Crystal record: In5As4Sb (R3m)

This crystal was modelled from Ga5As4Sb (R3m; itself made from GaAs by substitution) by replacing Ga by In.

We optimised the atoms and lattice with plane-wave PBE in VASP, keeping the symmetry. For comparison we relaxed it with the machine-learned potential MACE-MPA-0+D3(BJ).

Computing times, on virtual CPUs of a shared server
Method | k-points | One run
PBE (VASP) | 6×6×6 | 2.7 min on 2 CPUs
r2SCAN+rVV10 (VASP) | 6×6×6 | 10 min on 4 CPUs
MACE-MPA-0+D3(BJ) | n/a | under 1 s on 1 CPU
One run is the wall time to compute the 10-atom cell from scratch, at fixed geometry with those k-points, plus any analysis of its bands, orbitals and charges, which differs between methods.

The crystal is trigonal (R3m). Its primitive cell in JSON:
{"lattice_angstrom": [[-2.2208, 3.8466, 0.0], [2.2208, 3.8466, 0.0], [-2.2208, -1.2822, -18.1352]], "species": ["In", "In", "In", "In", "In", "As", "As", "As", "As", "Sb"], "fractional": [[0.0, 0.9999, 0.9999], [0.6016, 0.7968, 0.1952], [0.2031, 0.5938, 0.3907], [0.7967, 0.4067, 0.61], [0.3985, 0.2031, 0.8046], [0.9507, 0.0986, 0.1479], [0.5522, 0.8955, 0.3433], [0.7476, 0.5048, 0.7572], [0.3492, 0.3017, 0.9525], [0.1504, 0.6992, 0.5488]]}

Method | Formation energy (eV/atom) | Volume per atom (Å³) | Bulk modulus (GPa)
PBE | −0.200 | 30.98 | n/a
MACE-MPA-0+D3(BJ) | −0.139 | 29.91 | 53

It has no band gap in PBE.

The measured band gap is 0.22 eV at 5 K (Jiang et al., 2023; on samples of about this composition whose sites are disordered), while PBE gives 0.00 eV.

At 0 K, MACE-MPA-0+D3(BJ) finds no imaginary vibration in a supercell of 40 atoms.